Relaxed structures: SrIr2Ge2

In SrIr2Ge2, a fraction x of the Sr atoms was replaced by Ca. Every composition used one cell of 10 atoms with 2 of these sites, and the atoms and the lattice relaxed.

SrIr2Ge2 (Fmmm), relaxed in r2SCAN (our DFT code):
{"group": "Fmmm", "cell": {"a": 5.935, "b": 5.938, "c": 10.807}, "sites": [["Ge", "8i", 0, 0, 0.3687], ["Ir", "8f", 0.25, 0.25, 0.25], ["Sr", "4a", 0, 0, 0]]}

SrIr2Ge2 (Fmmm), relaxed in LDA (GPAW):
{"group": "Fmmm", "cell": {"a": 5.858, "b": 5.859, "c": 10.588}, "sites": [["Ge", "8i", 0, 0, 0.3718], ["Ir", "8f", 0.25, 0.25, 0.25], ["Sr", "4a", 0, 0, 0]]}

SrIr2Ge2 (Fmmm), relaxed in MS-PBEl (VASP):
{"group": "Fmmm", "cell": {"a": 5.92, "b": 5.931, "c": 10.887}, "sites": [["Ge", "8i", 0, 0, 0.3668], ["Ir", "8f", 0.25, 0.25, 0.25], ["Sr", "4a", 0, 0, 0]]}

SrIr2Ge2 (Fmmm), relaxed in r2SCAN+SOC (our DFT code):
{"group": "Fmmm", "cell": {"a": 5.934, "b": 5.936, "c": 10.796}, "sites": [["Ge", "8i", 0, 0, 0.3691], ["Ir", "8f", 0.25, 0.25, 0.25], ["Sr", "4a", 0, 0, 0]]}

SrIr2Ge2 (Fmmm), relaxed in HSE06 (our DFT code):
{"group": "Fmmm", "cell": {"a": 5.924, "b": 5.926, "c": 10.753}, "sites": [["Ge", "8i", 0, 0, 0.3687], ["Ir", "8f", 0.25, 0.25, 0.25], ["Sr", "4a", 0, 0, 0]]}

SrIr2Ge2 (Fmmm), relaxed in BLYP (SIESTA):
{"group": "Fmmm", "cell": {"a": 6.12, "b": 6.123, "c": 11.145}, "sites": [["Ge", "8i", 0, 0, 0.3679], ["Ir", "8f", 0.25, 0.25, 0.25], ["Sr", "4a", 0, 0, 0]]}

SrCaIr4Ge4 (Cmmm), relaxed in LDA (GPAW):
{"group": "Cmmm", "cell": {"a": 5.832, "b": 10.401, "c": 5.833}, "sites": [["Ca", "2a", 0, 0, 0], ["Ge", "4i", 0, 0.3758, 0], ["Ge", "4j", 0, 0.127, 0.5], ["Ir", "8m", 0.25, 0.25, 0.2473], ["Sr", "2c", 0, 0.5, 0.5]]}

SrCaIr4Ge4 (Cmmm), relaxed in MS-PBEl (VASP):
{"group": "Cmmm", "cell": {"a": 5.889, "b": 10.588, "c": 5.907}, "sites": [["Ca", "2a", 0, 0, 0], ["Ge", "4i", 0, 0.3738, 0], ["Ge", "4j", 0, 0.1308, 0.5], ["Ir", "8m", 0.25, 0.25, 0.2466], ["Sr", "2c", 0, 0.5, 0.5]]}

SrCaIr4Ge4 (Cmmm), relaxed in r2SCAN+SOC (our DFT code):
{"group": "Cmmm", "cell": {"a": 5.908, "b": 10.554, "c": 5.91}, "sites": [["Ca", "2a", 0, 0, 0], ["Ge", "4i", 0, 0.374, 0], ["Ge", "4j", 0, 0.1288, 0.5], ["Ir", "8m", 0.25, 0.25, 0.2474], ["Sr", "2c", 0, 0.5, 0.5]]}

SrCaIr4Ge4 (Cmmm), relaxed in HSE06 (our DFT code):
{"group": "Cmmm", "cell": {"a": 5.9, "b": 10.532, "c": 5.902}, "sites": [["Ca", "2a", 0, 0, 0], ["Ge", "4i", 0, 0.3733, 0], ["Ge", "4j", 0, 0.1296, 0.5], ["Ir", "8m", 0.25, 0.25, 0.2474], ["Sr", "2c", 0, 0.5, 0.5]]}

SrCaIr4Ge4 (Cmmm), relaxed in BLYP (SIESTA):
{"group": "Cmmm", "cell": {"a": 6.092, "b": 10.842, "c": 6.096}, "sites": [["Ca", "2a", 0, 0, 0], ["Ge", "4i", 0, 0.3734, 0], ["Ge", "4j", 0, 0.1296, 0.5], ["Ir", "8m", 0.25, 0.25, 0.2471], ["Sr", "2c", 0, 0.5, 0.5]]}

CaIr2Ge2 (Fmmm), relaxed in r2SCAN (our DFT code):
{"group": "Fmmm", "cell": {"a": 5.88, "b": 5.881, "c": 10.37}, "sites": [["Ca", "4a", 0, 0, 0], ["Ge", "8i", 0, 0, 0.3749], ["Ir", "8f", 0.25, 0.25, 0.25]]}

CaIr2Ge2 (Fmmm), relaxed in PBEsol (our DFT code):
{"group": "Fmmm", "cell": {"a": 5.849, "b": 5.85, "c": 10.329}, "sites": [["Ca", "4a", 0, 0, 0], ["Ge", "8i", 0, 0, 0.3762], ["Ir", "8f", 0.25, 0.25, 0.25]]}

CaIr2Ge2 (Fmmm), relaxed in LDA (GPAW):
{"group": "Fmmm", "cell": {"a": 5.804, "b": 5.804, "c": 10.249}, "sites": [["Ca", "4a", 0, 0, 0], ["Ge", "8i", 0, 0, 0.3765], ["Ir", "8f", 0.25, 0.25, 0.25]]}

CaIr2Ge2 (Fmmm), relaxed in MS-PBEl (VASP):
{"group": "Fmmm", "cell": {"a": 5.856, "b": 5.869, "c": 10.405}, "sites": [["Ca", "4a", 0, 0, 0], ["Ge", "8i", 0, 0, 0.3749], ["Ir", "8f", 0.25, 0.25, 0.25]]}

CaIr2Ge2 (started in Fmmm), relaxed in HSE06 (our DFT code):
{"group": "I4/mmm", "cell": {"a": 4.153, "c": 10.359}, "sites": [["Ca", "2a", 0, 0, 0], ["Ge", "4e", 0, 0, 0.3743], ["Ir", "4d", 0, 0.5, 0.25]]}

CaIr2Ge2 (Fmmm), relaxed in BLYP (SIESTA):
{"group": "Fmmm", "cell": {"a": 6.056, "b": 6.057, "c": 10.635}, "sites": [["Ca", "4a", 0, 0, 0], ["Ge", "8i", 0, 0, 0.3747], ["Ir", "8f", 0.25, 0.25, 0.25]]}
